Relaxed structures: Ag2CdGeSe2Te2

In Ag2CdGeSe2Te2, a fraction x of the Ag atoms was replaced by Cu. Every composition used one cell of 16 atoms with 4 of these sites, and the atoms and the lattice relaxed.

Ag2CdGeSe2Te2 (P1), relaxed in HSE06 (VASP):
16
Lattice="-6.9273 -3.0653 -0.0431 -4.2977 3.0653 -5.5603 2.6312 -6.1343 -5.5205" pbc="T T T"
Te -3.8 -4.436 -10.28
Ag -5.867 -6.15 -9.567
Se -8.015 -4.685 -9.001
Ge -2.981 -2.931 -8.321
Se -4.875 -1.62 -7.685
Ag -7.026 -3.084 -7.12
Te -2.162 -4.437 -6.361
Te -9.09 -1.37 -6.402
Cd -4.298 -6.171 -5.564
Cd -4.299 -0.038 -5.562
Te -6.43 -4.434 -4.761
Ag -1.57 -3.083 -4.005
Se -3.718 -1.617 -3.439
Ge -5.611 -2.929 -2.802
Se -7.505 -1.618 -2.166
Ag -2.729 -0.016 -1.558

Ag2CdGeSe2Te2 (P1), relaxed in PBEsol (GPAW):
16
Lattice="-6.7573 -3.0435 0.023 -4.1393 3.0426 -5.4668 2.6189 -6.09 -5.4936" pbc="T T T"
Te -3.671 -4.423 -10.151
Ag -5.641 -6.164 -9.427
Se -7.668 -4.627 -8.877
Ge -2.831 -2.875 -8.214
Se -4.748 -1.58 -7.527
Ag -6.775 -3.118 -6.983
Te -1.989 -4.424 -6.28
Te -8.746 -1.38 -6.255
Cd -4.139 -6.063 -5.467
Cd -4.139 0.025 -5.465
Te -6.289 -4.421 -4.659
Ag -1.502 -3.119 -3.958
Se -3.529 -1.582 -3.408
Ge -5.449 -2.873 -2.722
Se -7.367 -1.578 -2.035
Ag -2.636 -0.073 -1.514

Ag2CdGeSe2Te2 (P1), relaxed in r2SCAN (VASP):
16
Lattice="-6.873 -3.0696 -0.0237 -4.2482 3.0687 -5.5408 2.6255 -6.1416 -5.5204" pbc="T T T"
Te -3.788 -4.442 -10.243
Ag -5.806 -6.213 -9.526
Se -7.905 -4.683 -8.999
Ge -2.937 -2.906 -8.302
Se -4.839 -1.611 -7.627
Ag -6.937 -3.142 -7.103
Te -2.083 -4.441 -6.362
Te -8.956 -1.371 -6.384
Cd -4.247 -6.119 -5.542
Cd -4.247 0.021 -5.54
Te -6.413 -4.44 -4.724
Ag -1.559 -3.142 -3.983
Se -3.657 -1.612 -3.456
Ge -5.562 -2.904 -2.783
Se -7.464 -1.609 -2.108
Ag -2.689 -0.071 -1.561

CuAg3Cd2Ge2Se4Te4 (P1), relaxed in PBEsol (GPAW):
16
Lattice="-6.6417 -3.0466 0.0717 -4.0191 3.0236 -5.3931 2.6027 -6.0712 -5.4756" pbc="T T T"
Te -3.627 -4.5 -10.031
Cu -5.481 -6.109 -9.334
Se -7.373 -4.726 -8.787
Ge -2.707 -2.923 -8.138
Se -4.599 -1.615 -7.415
Ag -6.698 -3.103 -6.897
Te -1.896 -4.458 -6.202
Te -8.542 -1.293 -6.028
Cd -4.037 -6.104 -5.41
Cd -4.02 0.026 -5.393
Te -6.139 -4.422 -4.576
Ag -1.431 -3.129 -3.908
Se -3.424 -1.58 -3.348
Ge -5.354 -2.833 -2.657
Se -7.296 -1.475 -2.109
Ag -2.499 -0.082 -1.465

CuAg3Cd2Ge2Se4Te4 (P1), relaxed in r2SCAN (VASP):
16
Lattice="-6.7307 -3.0801 0.046 -4.0881 3.043 -5.4531 2.611 -6.1274 -5.5191" pbc="T T T"
Te -3.704 -4.535 -10.116
Cu -5.592 -6.162 -9.435
Se -7.539 -4.807 -8.889
Ge -2.771 -2.971 -8.218
Se -4.64 -1.655 -7.502
Ag -6.816 -3.133 -6.998
Te -1.954 -4.499 -6.282
Te -8.694 -1.287 -6.124
Cd -4.119 -6.169 -5.475
Cd -4.087 0.016 -5.455
Te -6.236 -4.454 -4.62
Ag -1.479 -3.171 -3.939
Se -3.523 -1.617 -3.384
Ge -5.442 -2.864 -2.707
Se -7.368 -1.499 -2.17
Ag -2.516 -0.093 -1.502

CuAgCdGeSe2Te2 (P1), relaxed in HSE06 (VASP):
16
Lattice="-6.6473 -3.0767 0.0721 -4.0071 3.0207 -5.4055 2.5907 -6.1008 -5.5051" pbc="T T T"
Te -3.584 -4.523 -10.051
Cu -5.475 -6.15 -9.353
Se -7.422 -4.794 -8.78
Ge -2.722 -2.943 -8.168
Se -4.597 -1.554 -7.612
Ag -6.623 -3.108 -6.908
Te -1.944 -4.363 -6.128
Te -8.567 -1.34 -6.042
Cd -4.041 -6.175 -5.435
Cd -4.016 -0.076 -5.421
Te -6.199 -4.522 -4.559
Cu -1.443 -3.071 -3.934
Se -3.39 -1.716 -3.361
Ge -5.337 -2.941 -2.677
Se -7.212 -1.552 -2.12
Ag -2.591 -0.03 -1.489

CuAgCdGeSe2Te2 (P1), relaxed in PBEsol (GPAW):
16
Lattice="-6.5277 -3.0478 0.1185 -3.9018 3.0038 -5.3242 2.5865 -6.0507 -5.4604" pbc="T T T"
Te -3.483 -4.506 -9.931
Cu -5.311 -6.116 -9.221
Se -7.168 -4.72 -8.663
Ge -2.618 -2.882 -8.06
Se -4.534 -1.507 -7.479
Ag -6.454 -3.112 -6.775
Te -1.821 -4.343 -6.034
Te -8.329 -1.34 -5.907
Cd -3.925 -6.087 -5.348
Cd -3.905 -0.036 -5.339
Te -6.089 -4.506 -4.48
Cu -1.39 -3.069 -3.887
Se -3.246 -1.673 -3.33
Ge -5.224 -2.883 -2.609
Se -7.141 -1.508 -2.028
Ag -2.533 -0.065 -1.442

Cu3AgCd2Ge2Se4Te4 (P1), relaxed in PBEsol (GPAW):
16
Lattice="-6.4712 -3.004 0.1161 -3.8795 2.9837 -5.2756 2.5752 -5.9908 -5.403" pbc="T T T"
Te -3.432 -4.431 -9.835
Cu -5.304 -6.011 -9.146
Se -7.074 -4.552 -8.435
Ge -2.612 -2.823 -7.94
Se -4.631 -1.563 -7.372
Cu -6.428 -3.027 -6.689
Te -1.794 -4.325 -5.976
Te -8.203 -1.37 -5.883
Cd -3.887 -0.039 -5.316
Cd -3.891 -6.03 -5.247
Te -6.071 -4.392 -4.555
Cu -1.33 -3.051 -3.846
Se -3.199 -1.661 -3.327
Ge -5.168 -2.863 -2.615
Se -7.05 -1.461 -2.016
Ag -2.479 -0.064 -1.46

Cu3AgCd2Ge2Se4Te4 (P1), relaxed in r2SCAN (VASP):
16
Lattice="-6.5294 -3.0381 0.1099 -3.9137 3.0034 -5.3224 2.5861 -6.0454 -5.4508" pbc="T T T"
Te -3.466 -4.457 -9.913
Cu -5.356 -6.064 -9.229
Se -7.17 -4.622 -8.496
Ge -2.646 -2.861 -8.011
Se -4.657 -1.599 -7.453
Cu -6.486 -3.062 -6.748
Te -1.833 -4.351 -6.038
Te -8.288 -1.379 -5.95
Cd -3.927 -0.053 -5.366
Cd -3.932 -6.103 -5.296
Te -6.126 -4.433 -4.582
Cu -1.355 -3.084 -3.879
Se -3.261 -1.707 -3.356
Ge -5.218 -2.902 -2.646
Se -7.078 -1.49 -2.056
Ag -2.5 -0.06 -1.499

Cu2CdGeSe2Te2 (P1), relaxed in HSE06 (VASP):
16
Lattice="-6.4678 -3.0005 0.1078 -3.8937 3.0007 -5.2969 2.576 -6.005 -5.408" pbc="T T T"
Te -3.445 -4.353 -9.963
Cu -5.266 -6.005 -9.153
Se -7.124 -4.575 -8.473
Ge -2.604 -2.867 -8.002
Se -4.551 -1.577 -7.423
Cu -6.417 -3.003 -6.743
Te -1.764 -4.353 -6.038
Te -8.233 -1.351 -5.928
Cd -3.894 -6.073 -5.301
Cd -3.895 -0.07 -5.299
Te -6.02 -4.351 -4.557
Cu -1.373 -3.003 -3.855
Se -3.231 -1.573 -3.175
Ge -5.179 -2.865 -2.595
Se -7.126 -1.575 -2.016
Cu -2.524 0 -1.445

Cu2CdGeSe2Te2 (P1), relaxed in PBEsol (GPAW):
16
Lattice="-6.4045 -2.9687 0.1215 -3.8428 2.9682 -5.2239 2.563 -5.9411 -5.3494" pbc="T T T"
Te -3.415 -4.334 -9.856
Cu -5.19 -5.962 -9.04
Se -6.973 -4.506 -8.372
Ge -2.562 -2.811 -7.899
Se -4.553 -1.535 -7.304
Cu -6.336 -2.991 -6.638
Te -1.706 -4.333 -5.945
Te -8.111 -1.363 -5.821
Cd -3.842 -5.989 -5.226
Cd -3.842 -0.05 -5.224
Te -5.977 -4.332 -4.508
Cu -1.348 -2.991 -3.815
Se -3.131 -1.535 -3.146
Ge -5.124 -2.809 -2.552
Se -7.116 -1.533 -1.957
Cu -2.494 -0.021 -1.412
